Crystal record: PrCr12C6 (R-3m)

The starting structure is that of ErCo12B6 (R-3m), with Er replaced by Pr, Co replaced by Cr, and B replaced by C.

VASP relaxed the atoms and the lattice in PBE, with PBE PAW potentials (C, Cr_pv, Pr_3), a 520 eV cutoff, Gaussian smearing of 0.1 eV and 5×5×5 k-points along the computed cell's own vectors. The spins are collinear and spin–orbit coupling is left out, so no moment has an orbital part. An atom's moment is the part within a sphere round it, so the atoms' moments needn't add up to the cell's.

Computing times, on virtual CPUs of a shared Intel Xeon server
Method | k-points | Work | Runs | Total CPU time
PBE (VASP) | 5×5×5 | 1 cell of 19 atoms, relaxed | 5 | 3.3 h
A total includes any relaxation, mostly from another method's geometry, and further runs for band edges, spin states, other properties or references, whose cells and meshes can differ.

The 4f electrons of Pr are frozen in the core, as in Pr³⁺, so no computed moment includes theirs. By Hund's rules the free ion has 3.2 μB, from spin and orbit together, and a crystal's field can lower that. The PBE formation energy is against the pure elements, each relaxed by the same method, and has no fitted corrections. In a test on known compounds, such values lay typically 0.05 eV per atom from measured enthalpies, and over 0.18 in one case of ten. It doesn't show whether the crystal is stable against other compounds.

The crystal is trigonal, R-3m (No. 166, hexagonal axes), with a = 9.466 Å, c = 7.679 Å. These and the sites are of the conventional cell, and the computed one has 19 atoms.

Element | Site | Position | Spin moment in PBE, without the 4f electrons of Pr (μB)
C | 18h | 0.1834, 0.3668, 0.0434 | 0.00
Cr | 18g | 0, 0.3684, 1/2 | 0.00
Cr | 18h | 0.0891, 0.1783, 0.3739 | 0.00
Pr | 3a | 0, 0, 0 | 0.00

Property | Method and value
Net spin moment of the 19-atom cell, without the 4f electrons of Pr | PBE gives 0.00 μB
Formation energy | PBE gives −0.020 eV/atom
Volume | PBE gives 10.46 Å³ per atom

In PBE the state given has no atom with a moment of 0.1 μB or more, and no gap or one of under 0.1 eV. Its spins started with sizes of 3 μB on Cr. The crystal was first relaxed from a start with parallel spins, and two other patterns of signs were then tried at that geometry. Both ended with much the same moments as the first. An order that wasn't tried may lie lower. The relaxation kept the symmetry of the atoms and their starting spins. Any distortions of under 0.02 Å were then averaged out.